Relaxed structures: CaPtCuGa2

One point defect at a time was put into CaPtCuGa2: Cu vacancy; Ga-on-Cu antisite; Cu-on-Ga antisite. The perfect cell has 25 atoms. Its lattice was held, and the atoms relaxed.

CaPtCuGa2 (I-4m2), relaxed in PBEsol:
{"group": "I-4m2", "cell": {"a": 4.112, "c": 10.52}, "sites": [["Ca", "2a", 0, 0, 0], ["Cu", "2d", 0, 0.5, 0.75], ["Ga", "4e", 0, 0, 0.3798], ["Pt", "2c", 0, 0.5, 0.25]]}

CaPtCuGa2 (I-4m2), relaxed in r2SCAN+D3(BJ)+SOC:
{"group": "I-4m2", "cell": {"a": 4.129, "c": 10.416}, "sites": [["Ca", "2a", 0, 0, 0], ["Cu", "2d", 0, 0.5, 0.75], ["Ga", "4e", 0, 0, 0.379], ["Pt", "2c", 0, 0.5, 0.25]]}

A neutral Cu vacancy in CaPtCuGa2 (I-4m2), 25-atom cell, relaxed in r2SCAN:
{"group": "I-4", "cell": {"a": 9.35, "c": 10.403}, "sites": [["Ca", "2a", 0, 0, 0], ["Ca", "8g", 0.1006, 0.7101, 0.4873], ["Cu", "8g", 0.0897, 0.2204, 0.7441], ["Ga", "4e", 0, 0, 0.3665], ["Ga", "8g", 0.0845, 0.7027, 0.1547], ["Ga", "8g", 0.0871, 0.6857, 0.9032], ["Pt", "2d", 0, 0.5, 0.75], ["Pt", "8g", 0.1331, 0.1886, 0.2462]]}

A neutral Cu vacancy in CaPtCuGa2 (I-4m2), 25-atom cell, relaxed in PBEsol:
{"group": "I-4", "cell": {"a": 9.194, "c": 10.52}, "sites": [["Ca", "2d", 0, 0.5, 0.75], ["Ca", "8g", 0.1058, 0.2091, 0.2472], ["Cu", "8g", 0.1027, 0.7082, 0.4984], ["Ga", "4f", 0, 0.5, 0.1289], ["Ga", "8g", 0.0808, 0.1659, 0.9043], ["Ga", "8g", 0.0898, 0.1876, 0.6484], ["Pt", "2b", 0, 0, 0.5], ["Pt", "8g", 0.1178, 0.6823, 0.9928]]}

A neutral Ga-on-Cu antisite in CaPtCuGa2 (I-4m2), 25-atom cell, relaxed in r2SCAN:
{"group": "I-4", "cell": {"a": 9.35, "c": 10.403}, "sites": [["Ca", "2a", 0, 0, 0], ["Ca", "8g", 0.0991, 0.699, 0.501], ["Cu", "8g", 0.0988, 0.1998, 0.749], ["Ga", "2c", 0, 0.5, 0.25], ["Ga", "4e", 0, 0, 0.3781], ["Ga", "8g", 0.1009, 0.7014, 0.875], ["Ga", "8g", 0.1045, 0.7077, 0.1182], ["Pt", "2d", 0, 0.5, 0.75], ["Pt", "8g", 0.0981, 0.2003, 0.2508]]}

A neutral Ga-on-Cu antisite in CaPtCuGa2 (I-4m2), 25-atom cell, relaxed in PBEsol:
{"group": "I-4", "cell": {"a": 9.194, "c": 10.52}, "sites": [["Ca", "2a", 0, 0, 0], ["Ca", "8g", 0.0986, 0.6987, 0.5008], ["Cu", "8g", 0.0987, 0.2003, 0.7488], ["Ga", "2c", 0, 0.5, 0.25], ["Ga", "4e", 0, 0, 0.3805], ["Ga", "8g", 0.1009, 0.7017, 0.8776], ["Ga", "8g", 0.1054, 0.7087, 0.1154], ["Pt", "2d", 0, 0.5, 0.75], ["Pt", "8g", 0.0975, 0.201, 0.2507]]}

A neutral Cu-on-Ga antisite in CaPtCuGa2 (I-4m2), 25-atom cell, relaxed in r2SCAN:
25
Lattice="6.2723 2.0908 5.2015 2.0908 -6.2723 -5.2015 -2.0908 6.2723 -5.2015" pbc="T T T"
Pt 2.217 -0.036 -7.799
Cu 0 2.091 -7.83
Ga 0.082 -0.017 -6.539
Cu 4.182 0 -6.212
Ca 2.112 -2.063 -5.181
Ca 2.113 2.063 -5.209
Ca 6.251 2.063 -5.181
Ga 0.035 4.173 -3.964
Ga 4.173 -4.225 -3.947
Ga 4.19 4.225 -3.947
Ga 4.182 0 -3.83
Pt 4.143 -2.152 -2.588
Cu 6.337 -0.065 -2.586
Cu 2.026 0.065 -2.586
Pt 0 2.091 -2.64
Pt 4.22 2.152 -2.588
Cu 2.115 4.325 -2.585
Ga 6.271 -2.169 -1.314
Ga 2.009 -2.074 -1.338
Ga 2.092 2.169 -1.314
Ca 4.182 0 -0.094
Ca 4.159 4.21 -0.008
Ga 6.237 2.099 1.238
Pt 6.146 0.036 2.604
Cu 4.157 1.948 2.616

A neutral Cu-on-Ga antisite in CaPtCuGa2 (I-4m2), 25-atom cell, relaxed in PBEsol:
25
Lattice="6.1677 2.0559 5.2601 2.0559 -6.1677 -5.2601 -2.0559 6.1677 -5.2601" pbc="T T T"
Pt 2.159 -0.025 -7.884
Cu 0 2.056 -7.911
Ga 0.062 -0.008 -6.57
Cu 4.112 0 -6.301
Ca 2.08 2.027 -5.273
Ca 2.081 -2.026 -5.249
Ca 6.143 2.026 -5.249
Ga 4.105 -4.147 -4.014
Ga 0.031 4.109 -4.025
Ga 4.119 4.147 -4.014
Ga 4.112 0 -3.933
Pt 0 2.056 -2.66
Pt 4.088 -2.103 -2.622
Cu 2.007 0.037 -2.62
Cu 6.216 -0.037 -2.62
Pt 4.135 2.103 -2.622
Cu 2.074 4.223 -2.612
Ga 6.171 -2.107 -1.292
Ga 1.994 -2.048 -1.31
Ga 2.053 2.107 -1.292
Ca 4.112 0 -0.077
Ca 4.088 4.141 -0.013
Ga 6.137 2.059 1.236
Pt 6.065 0.025 2.636
Cu 4.094 1.945 2.648

A neutral Cu-on-Ga antisite in CaPtCuGa2 (I-4m2), 25-atom cell, relaxed in r2SCAN+D3(BJ)+SOC:
25
Lattice="6.1942 2.0647 5.2081 2.0647 -6.1942 -5.2081 -2.0647 6.1942 -5.2081" pbc="T T T"
Pt 2.162 -0.026 -7.81
Cu 0 2.065 -7.832
Ga 0.061 -0.009 -6.513
Ca 2.084 -2.04 -5.196
Ca 2.085 2.04 -5.22
Ca 6.175 2.04 -5.196
Ga 4.123 -4.16 -3.963
Ga 0.026 4.123 -3.976
Ga 4.136 4.16 -3.963
Ga 4.129 0 -3.89
Pt 4.104 -2.106 -2.596
Cu 2.021 0.042 -2.592
Cu 6.238 -0.042 -2.592
Pt 0 2.065 -2.631
Pt 4.155 2.106 -2.596
Cu 2.08 4.239 -2.591
Ga 2.004 -2.056 -1.305
Ga 6.194 -2.119 -1.287
Ga 2.064 2.119 -1.287
Cu 2.065 6.194 -1.045
Ca 4.129 0 -0.069
Ca 4.109 4.154 -0.011
Ga 6.168 2.071 1.232
Pt 6.097 0.026 2.606
Cu 4.114 1.955 2.617
